Crystal record: YSi2TaO8 (I-4)

YSi2TaO8 was derived from LuSi2TaO8 (I-4; itself made from ZrGeO4 by substitution) by replacing Lu by Y.

Method
Structure relaxed by PBE in the program VASP. Relaxed separately: the machine-learned potential MACE-MPA-0.

Computing times, on virtual CPUs of a shared server
Method | k-points | One run
PBE (VASP) | 6×6×6 | 2.6 min on 1 CPU
MACE-MPA-0 | n/a | under 1 s on 1 CPU
One run is the wall time to compute the 12-atom cell from scratch, at fixed geometry with those k-points, plus any analysis of its bands, orbitals and charges, which differs between methods.

Structure
The crystal is tetragonal (I-4). Its primitive cell in POSCAR format:
YSi2TaO8
1.0
-4.7708 0 0
0 -4.7708 0
-2.3854 2.3854 5.3709
O Si Y Ta
8 2 1 1
Direct
0.5106 0.5533 0.6357
0.6598 0.2262 0.1669
0.1733 0.9407 0.1669
0.8537 0.0824 0.6357
0.9407 0.6598 0.8331
0.5533 0.8537 0.3643
0.0824 0.5106 0.3643
0.2262 0.1733 0.8331
0.75 0.75 0.5
0 0 0
0.5 0.5 0
0.25 0.25 0.5

Y has 8 O at 2.25 to 2.40 Å; Ta has 8 O at 2.06 to 2.24 Å; Si has 4 O at 1.66 to 1.67 Å.

Stability
At 0 K, MACE-MPA-0 finds no imaginary vibration in a supercell of 48 atoms.

Properties
Property | Method and value
Band gap (eV) | PBE gives 3.36
Formation energy (eV/atom) | PBE gives −2.900, MACE-MPA-0 gives −3.050
Volume per atom (Å³) | PBE gives 10.19, MACE-MPA-0 gives 10.29
Bulk modulus (GPa) | MACE-MPA-0 gives 202
Harmonic-mean hole mass (m_e) | PBE gives 1.58

In PBE the gap is indirect; the valence edge is mainly O p; the conduction edge is mainly Ta d.